Nb3VO6 (P6322)

This crystal was built from Nb3SnS6 (P6322) by replacing S by O, then replacing Sn by V.

Structure relaxed by r2SCAN in the program VASP. Relaxed separately: PBEsol (VASP) and the machine-learned potential MACE-MPA-0.

Computing times, on virtual CPUs of a shared Intel Xeon server
Method | k-points | One run
r2SCAN (VASP) | 7×7×3 | not given
PBEsol (VASP) | 7×7×3 | not given
HSE06 (VASP) | 4×4×2 | not given
MACE-MPA-0 | n/a | under 1 s on 1 CPU
PBEsol+DMFT (w2dynamics) | 8×8×4 | 31 min on 16 CPUs
One run is the wall time to compute the 20-atom cell from scratch, at fixed geometry with those k-points, plus any analysis of its bands, orbitals and charges, which differs between methods. DMFT's k-points and times are for primitive cells, which can have fewer atoms, and one run covers its bands and all the iterations of its loop.

r2SCAN often misses the gap of magnetic compounds like this one. The density of states is a broadened average over interpolated bands, and can be 20% or more from the value at the Fermi level itself. Bulk Nb3VO6 was computed with parallel spins. At its relaxed geometry under PBEsol, one antiparallel start ends within 15 meV per magnetic atom, so the true order is left open. A review of the runs doubts the density of states from PBEsol (VASP) and r2SCAN (VASP), as the average over energy may be far from the value at the Fermi level itself, and can even change the other way.

Property | r2SCAN | PBEsol | MACE-MPA-0
Formation energy (eV/atom) | −2.677 | −2.495 | n/a
Spin moment per atom (μB) | 0.20 | 0.20 | n/a
Volume per atom (Å³) | 11.58 | 11.35 | 12.31
Bulk modulus (GPa) | n/a | n/a | 148
Density of states within 0.4 eV of E_F (states/eV per atom) | 0.06 | 0.23 | n/a

It has no band gap in r2SCAN, and the states at the Fermi level are mainly V d and Nb d. Dynamical mean-field theory (PBEsol+DMFT in w2dynamics; U = 3.1 eV and J = 0.48 eV on Nb d; U = 5.8 eV and J = 0.64 eV on V d; a static U of 8 eV on O p) describes the paramagnet at 600 K. Such results depend on U and J, and some true Mott insulators stay metals. The paramagnet is a metal whose quasiparticles are damped, so its mass enhancement is rough. It has a mass enhancement of 1.1 and unscreened d moments of up to 2.2 μB.

At 0 K, MACE-MPA-0 finds no imaginary vibration in a supercell of 80 atoms.

data_Nb3VO6
_symmetry_space_group_name_H-M 'P6322'
_symmetry_Int_Tables_number 182
_cell_length_a 5.048
_cell_length_b 5.048
_cell_length_c 10.495
_cell_angle_alpha 90
_cell_angle_beta 90
_cell_angle_gamma 120
loop_
_atom_site_label
_atom_site_fract_x
_atom_site_fract_y
_atom_site_fract_z
O1 0.0249 0.3512 0.3779
Nb1 0 0 0
Nb2 0.6667 0.3333 0.0127
V1 0.3333 0.6667 0.25